Computed properties of LiScRhP (F-43m)

LiScRhP was derived from LiScRhSb (F-43m) by replacing Sb by P.

VASP relaxed the cell in r2SCAN, with PBE PAW potentials (Li_sv, P, Sc_sv, Rh_pv), a 520 eV cutoff, Gaussian smearing of 0.02 eV. A copy was also relaxed with the hybrid HSE06 (VASP).

Computing times, on virtual CPUs of a shared Intel Xeon server
Method | k-points | One run
r2SCAN (VASP) | 8×8×8 | not given
MS2 (GPAW) | 8×8×8 | 54 s on 2 CPUs
mTASK (VASP) | 8×8×8 | not given
r2SCAN50 (VASP) | 4×4×4 | not given
HSE06 (VASP) | 4×4×4 | not given
RPA@r2SCAN (VASP) | n/a | not given
PBEsol+DMFT (w2dynamics) | 18×18×18 | not given
One run is the wall time to compute the 4-atom cell from scratch, at fixed geometry with those k-points, plus any analysis of its bands, orbitals and charges, which differs between methods. Semilocal runs correct the energies, forces and stresses of r2SCAN50 (VASP) and HSE06 (VASP) for a coarse k-mesh, and a single run's time leaves them out. The RPA's time for a cell covers about twenty starts of its program, on the primitive cell and several k-meshes, which count as one run. DMFT's k-points and times are for primitive cells, which can have fewer atoms, and one run covers its bands and all the iterations of its loop.

The formation energy's elemental references include orthorhombic P. A mobility here is the drift mobility that phonons alone allow, with no impurities, defects or alloy disorder; a Hall mobility can be 0.6 to 2 times that. It is from the Boltzmann equation at the r2SCAN geometry, with bands fitted to a separate HSE06 run and spin–orbit coupling added. The phonons and couplings are PBEsol's, as the program for them takes no meta-GGA. The phonons are adjusted to match the speeds of sound and zone-centre vibrations of r2SCAN (VASP), and PBEsol's permittivity is lowered by a rule tuned to measured ones. In tests with r2SCAN the mobility was 0.7 to 1.2 times the highest measured one for the purest crystals (Si, Ge, GaAs and InP). Across 33 crystals this ratio was typically 1.3, as it was with PBEsol, and between 0.8 and 5 in four cases out of five. A change of under about 10% can be numerical. The HSE06 k-mesh is coarse, which can put its gap about 0.1 eV off.

The crystal is cubic (F-43m). Its primitive cell in extended XYZ format, in Å:
4
Lattice="0 3.0225 3.0225 3.0225 0 3.0225 3.0225 3.0225 0" pbc="T T T"
Li 0 0 0
Sc 4.534 4.534 4.534
Rh 3.023 3.023 3.023
P 1.511 1.511 1.511

Method | Band gap (eV) | Formation energy (eV/atom) | Volume per atom (Å³) | Electron mobility at 300 K (mean over directions), in cm²/(V s)
r2SCAN | 0.98 | −0.940 | 13.81 | 121
HSE06 | 1.20 | −1.030 | 13.65 | n/a

In r2SCAN the gap is indirect; the valence edge is mainly Sc d. r2SCAN50 typically makes a semiconductor's gap 2.2 eV too wide. The hybrid r2SCAN50 in the program VASP disagrees on the band gap, giving 2.71 eV. Dynamical mean-field theory (PBEsol+DMFT in w2dynamics; U = 4.5 eV and J = 0.67 eV on Rh d; a static U of 2 eV on P p) describes the paramagnet at 600 K. Such results depend on U and J, and a gap is typically 0.6 eV off. The paramagnet is an insulator, whose states are 28% Rh d just below the gap and 28% just above. It has a gap of about 0.8 eV and no large unscreened d moment.

At 0 K, r2SCAN finds no imaginary vibration at the zone centre. The RPA's numerical error is about 5 meV per atom in a crystal with a clear gap and 15 in one without, or at times three times that, so it doesn't resolve smaller differences. In RPA@r2SCAN (VASP), at the r2SCAN geometry, this crystal's formation energy from the elements is −0.852 eV/atom.